Relaxed structures: LaBiO2Te

Films of LaBiO2Te with (100) faces were cut to different thicknesses. Each has the bulk's composition, and bare surfaces. The in-plane lattice was held at the bulk's, and all atoms relaxed.

LaBiO2Te (I4mm), relaxed in r2SCAN+D4:
{"group": "I4mm", "cell": {"a": 4.057, "c": 12.8}, "sites": [["Bi", "2a", 0, 0, 0.6874], ["La", "2a", 0, 0, 0.9991], ["O", "4b", 0, 0.5, 0.0992], ["Te", "2a", 0, 0, 0.3479]]}

The (100) surface of LaBiO2Te (I4mm), 4.0 Å film, relaxed in HSE06:
10
Lattice="12.8689 0 0 0 4.049 0 0 0 15.0186" pbc="T T F"
O 1.622 0 5.449
Bi 2.723 2.024 6.049
Te 10.323 2.024 6.934
La 0.105 0 7.022
O 1.092 2.024 7.375
O 7.526 0 7.643
La 6.54 2.024 7.996
Te 3.889 0 8.084
Bi 9.157 0 8.97
O 8.056 2.024 9.57

The (100) surface of LaBiO2Te (I4mm), 4.0 Å film, relaxed in PBEsol:
10
Lattice="12.6692 0 0 0 4.0368 0 0 0 15.0186" pbc="T T F"
O 1.605 0 5.474
Bi 2.711 2.018 6.108
Te 10.147 2.018 6.857
La 0.101 0 7.058
O 1.054 2.018 7.448
O 7.389 0 7.57
La 6.436 2.018 7.961
Te 3.812 0 8.162
Bi 9.046 0 8.91
O 7.94 2.018 9.545

The (100) surface of LaBiO2Te (I4mm), 4.0 Å film, relaxed in r2SCAN:
10
Lattice="12.8846 0 0 0 4.0684 0 0 0 15.0186" pbc="T T F"
O 1.63 0 5.463
Bi 2.735 2.034 6.067
Te 10.329 2.034 6.897
La 0.103 0 7.039
O 1.087 2.034 7.391
O 7.529 0 7.627
La 6.545 2.034 7.98
Te 3.887 0 8.121
Bi 9.178 0 8.952
O 8.072 2.034 9.556

The (100) surface of LaBiO2Te (I4mm), 4.0 Å film, relaxed in r2SCAN+D4:
10
Lattice="12.8064 0 0 0 4.0575 0 0 0 15.0186" pbc="T T F"
O 1.636 0 5.44
Bi 2.735 2.029 6.056
Te 10.248 2.029 6.881
La 0.094 0 7.008
O 1.075 2.029 7.364
O 7.478 0 7.654
La 6.498 2.029 8.01
Te 3.845 0 8.137
Bi 9.138 0 8.963
O 8.039 2.029 9.578

The (100) surface of LaBiO2Te (I4mm), 6.1 Å film, relaxed in HSE06:
15
Lattice="12.8689 0 0 0 4.049 0 0 0 17.0371" pbc="T T F"
O 6.793 0 5.549
La 7.161 2.024 6.264
Te 10.692 2.024 6.542
O 1.409 0 6.634
Bi 2.479 2.024 6.735
Te 4.347 0 8.519
Bi 9.334 0 8.519
La 12.86 0 8.519
O 1.292 2.024 8.519
O 7.736 2.024 8.519
Bi 2.479 2.024 10.302
O 1.409 0 10.404
Te 10.692 2.024 10.495
La 7.161 2.024 10.773
O 6.793 0 11.488

The (100) surface of LaBiO2Te (I4mm), 6.1 Å film, relaxed in PBEsol:
15
Lattice="12.6692 0 0 0 4.0368 0 0 0 17.0371" pbc="T T F"
O 6.644 0 5.566
La 7.058 2.018 6.261
Te 10.525 2.018 6.541
O 1.387 0 6.625
Bi 2.484 2.018 6.736
Te 4.347 0 8.519
Bi 9.156 0 8.519
La 12.651 0 8.519
O 1.262 2.018 8.519
O 7.585 2.018 8.519
Bi 2.484 2.018 10.301
O 1.387 0 10.412
Te 10.525 2.018 10.497
La 7.058 2.018 10.776
O 6.644 0 11.471

The (100) surface of LaBiO2Te (I4mm), 6.1 Å film, relaxed in r2SCAN:
15
Lattice="12.8846 0 0 0 4.0684 0 0 0 17.0371" pbc="T T F"
O 6.797 0 5.541
La 7.142 2.034 6.265
Te 10.71 2.034 6.525
O 1.417 0 6.636
Bi 2.488 2.034 6.727
Te 4.395 0 8.519
Bi 9.334 0 8.519
La 12.86 0 8.519
O 1.299 2.034 8.519
O 7.752 2.034 8.519
Bi 2.488 2.034 10.31
O 1.417 0 10.401
Te 10.71 2.034 10.512
La 7.142 2.034 10.772
O 6.797 0 11.496

The (100) surface of LaBiO2Te (I4mm), 6.1 Å film, relaxed in r2SCAN+D4:
15
Lattice="12.8064 0 0 0 4.0575 0 0 0 17.0371" pbc="T T F"
O 6.73 0 5.539
La 7.07 2.029 6.272
Te 10.652 2.029 6.525
O 1.419 0 6.633
Bi 2.489 2.029 6.723
Te 4.398 0 8.519
Bi 9.274 0 8.519
La 12.784 0 8.519
O 1.308 2.029 8.519
O 7.7 2.029 8.519
Bi 2.489 2.029 10.314
O 1.419 0 10.405
Te 10.652 2.029 10.512
La 7.07 2.029 10.765
O 6.73 0 11.498

The (100) surface of LaBiO2Te (I4mm), 8.1 Å film, relaxed in HSE06:
20
Lattice="12.8689 0 0 0 4.049 0 0 0 19.0557" pbc="T T F"
O 1.283 0 6.385
O 7.706 0 6.491
Bi 2.301 2.024 6.541
La 6.662 2.024 6.619
Te 10.704 2.024 6.693
Te 4.409 0 8.016
Bi 9.047 0 8.209
O 1.251 2.024 8.319
La 0.08 0 8.388
O 7.589 2.024 8.564
O 1.155 0 10.492
O 7.685 0 10.736
La 6.515 2.024 10.668
Bi 2.613 2.024 10.847
Te 10.843 2.024 11.04
La 0.228 0 12.436
Te 4.27 0 12.362
Bi 8.736 0 12.515
O 1.271 2.024 12.564
O 7.718 2.024 12.671

The (100) surface of LaBiO2Te (I4mm), 8.1 Å film, relaxed in PBEsol:
20
Lattice="12.6692 0 0 0 4.0368 0 0 0 19.0557" pbc="T T F"
O 1.294 0 6.391
O 7.548 0 6.523
Bi 2.334 2.018 6.596
La 6.547 2.018 6.65
Te 10.526 2.018 6.709
Te 4.354 0 8.158
Bi 8.898 0 8.299
La 0.043 0 8.362
O 1.232 2.018 8.37
O 7.466 2.018 8.605
O 1.132 0 10.45
O 7.566 0 10.686
La 6.378 2.018 10.694
Bi 2.563 2.018 10.756
Te 10.688 2.018 10.897
Te 4.191 0 12.347
La 0.213 0 12.405
Bi 8.669 0 12.46
O 1.213 2.018 12.533
O 7.628 2.018 12.665

The (100) surface of LaBiO2Te (I4mm), 8.1 Å film, relaxed in r2SCAN:
20
Lattice="12.8846 0 0 0 4.0684 0 0 0 19.0557" pbc="T T F"
O 1.266 0 6.429
O 7.717 0 6.457
Bi 2.293 2.034 6.577
La 6.678 2.034 6.572
Te 10.737 2.034 6.676
Te 4.432 0 8.016
Bi 9.058 0 8.192
La 0.058 0 8.428
O 1.25 2.034 8.375
O 7.606 2.034 8.527
O 1.163 0 10.529
La 6.5 2.034 10.628
O 7.692 0 10.68
Bi 2.616 2.034 10.864
Te 10.875 2.034 11.04
Te 4.294 0 12.379
La 0.235 0 12.484
Bi 8.735 0 12.479
O 1.275 2.034 12.599
O 7.709 2.034 12.627

The (100) surface of LaBiO2Te (I4mm), 8.1 Å film, relaxed in r2SCAN+D4:
20
Lattice="12.8064 0 0 0 4.0575 0 0 0 19.0557" pbc="T T F"
O 1.265 0 6.443
O 7.662 0 6.453
Bi 2.287 2.029 6.6
La 6.624 2.029 6.571
Te 10.681 2.029 6.665
Te 4.412 0 8.07
Bi 9.006 0 8.191
La 0.044 0 8.442
O 1.242 2.029 8.395
O 7.562 2.029 8.52
O 1.159 0 10.535
La 6.447 2.029 10.613
O 7.646 0 10.661
Bi 2.602 2.029 10.864
Te 10.815 2.029 10.986
Te 4.277 0 12.391
La 0.221 0 12.485
Bi 8.69 0 12.456
O 1.259 2.029 12.602
O 7.668 2.029 12.612
